Relaxed structures: GeBi2Sb2Te7

In GeBi2Sb2Te7, every Te atom was replaced by S or Se. Each began in the structure of GeBi2Sb2Te7, and the atoms and the lattice relaxed within its symmetry.

GeBi2Sb2Te7 (P3m1), relaxed in r2SCAN+rVV10 (VASP):
{"group": "P3m1", "cell": {"a": 4.317, "c": 24.315}, "sites": [["Bi", "1c", "2/3", "1/3", 0.1509], ["Bi", "1c", "2/3", "1/3", 0.4198], ["Ge", "1a", 0, 0, 0.996], ["Sb", "1b", "1/3", "2/3", 0.586], ["Sb", "1b", "1/3", "2/3", 0.8464], ["Te", "1a", 0, 0, 0.2231], ["Te", "1a", 0, 0, 0.5054], ["Te", "1a", 0, 0, 0.7773], ["Te", "1b", "1/3", "2/3", 0.0644], ["Te", "1b", "1/3", "2/3", 0.3473], ["Te", "1c", "2/3", "1/3", 0.6554], ["Te", "1c", "2/3", "1/3", 0.928]]}

GeBi2Sb2Te7 (P3m1), relaxed in LDA (GPAW):
{"group": "P3m1", "cell": {"a": 4.264, "c": 23.079}, "sites": [["Bi", "1c", "2/3", "1/3", 0.1552], ["Bi", "1c", "2/3", "1/3", 0.4172], ["Ge", "1a", 0, 0, 0.9962], ["Sb", "1b", "1/3", "2/3", 0.5884], ["Sb", "1b", "1/3", "2/3", 0.8424], ["Te", "1a", 0, 0, 0.2316], ["Te", "1a", 0, 0, 0.5054], ["Te", "1a", 0, 0, 0.7696], ["Te", "1b", "1/3", "2/3", 0.0662], ["Te", "1b", "1/3", "2/3", 0.3406], ["Te", "1c", "2/3", "1/3", 0.6613], ["Te", "1c", "2/3", "1/3", 0.9262]]}

GeBi2Sb2S7 (P3m1), relaxed in r2SCAN+rVV10 (VASP):
{"group": "P3m1", "cell": {"a": 3.929, "c": 21.769}, "sites": [["Bi", "1c", "2/3", "1/3", 0.1535], ["Bi", "1c", "2/3", "1/3", 0.4179], ["Ge", "1a", 0, 0, 0.9961], ["S", "1a", 0, 0, 0.2216], ["S", "1a", 0, 0, 0.5053], ["S", "1a", 0, 0, 0.78], ["S", "1b", "1/3", "2/3", 0.0653], ["S", "1b", "1/3", "2/3", 0.3495], ["S", "1c", "2/3", "1/3", 0.652], ["S", "1c", "2/3", "1/3", 0.9272], ["Sb", "1b", "1/3", "2/3", 0.5875], ["Sb", "1b", "1/3", "2/3", 0.8442]]}

GeBi2Sb2S7 (P3m1), relaxed in LDA (GPAW):
{"group": "P3m1", "cell": {"a": 3.879, "c": 20.882}, "sites": [["Bi", "1c", "2/3", "1/3", 0.1568], ["Bi", "1c", "2/3", "1/3", 0.4161], ["Ge", "1a", 0, 0, 0.9958], ["S", "1a", 0, 0, 0.2284], ["S", "1a", 0, 0, 0.5058], ["S", "1a", 0, 0, 0.7732], ["S", "1b", "1/3", "2/3", 0.0664], ["S", "1b", "1/3", "2/3", 0.3442], ["S", "1c", "2/3", "1/3", 0.6574], ["S", "1c", "2/3", "1/3", 0.9256], ["Sb", "1b", "1/3", "2/3", 0.5897], ["Sb", "1b", "1/3", "2/3", 0.8407]]}

GeBi2Sb2Se7 (P3m1), relaxed in r2SCAN+rVV10 (VASP):
{"group": "P3m1", "cell": {"a": 4.067, "c": 22.681}, "sites": [["Bi", "1c", "2/3", "1/3", 0.1532], ["Bi", "1c", "2/3", "1/3", 0.4183], ["Ge", "1a", 0, 0, 0.9961], ["Sb", "1b", "1/3", "2/3", 0.5872], ["Sb", "1b", "1/3", "2/3", 0.8444], ["Se", "1a", 0, 0, 0.2236], ["Se", "1a", 0, 0, 0.5052], ["Se", "1a", 0, 0, 0.7773], ["Se", "1b", "1/3", "2/3", 0.0654], ["Se", "1b", "1/3", "2/3", 0.3476], ["Se", "1c", "2/3", "1/3", 0.6545], ["Se", "1c", "2/3", "1/3", 0.9272]]}

GeBi2Sb2Se7 (P3m1), relaxed in LDA (GPAW):
{"group": "P3m1", "cell": {"a": 4.019, "c": 21.639}, "sites": [["Bi", "1c", "2/3", "1/3", 0.1572], ["Bi", "1c", "2/3", "1/3", 0.4159], ["Ge", "1a", 0, 0, 0.9961], ["Sb", "1b", "1/3", "2/3", 0.5896], ["Sb", "1b", "1/3", "2/3", 0.8404], ["Se", "1a", 0, 0, 0.2316], ["Se", "1a", 0, 0, 0.5054], ["Se", "1a", 0, 0, 0.7697], ["Se", "1b", "1/3", "2/3", 0.067], ["Se", "1b", "1/3", "2/3", 0.3413], ["Se", "1c", "2/3", "1/3", 0.6605], ["Se", "1c", "2/3", "1/3", 0.9253]]}
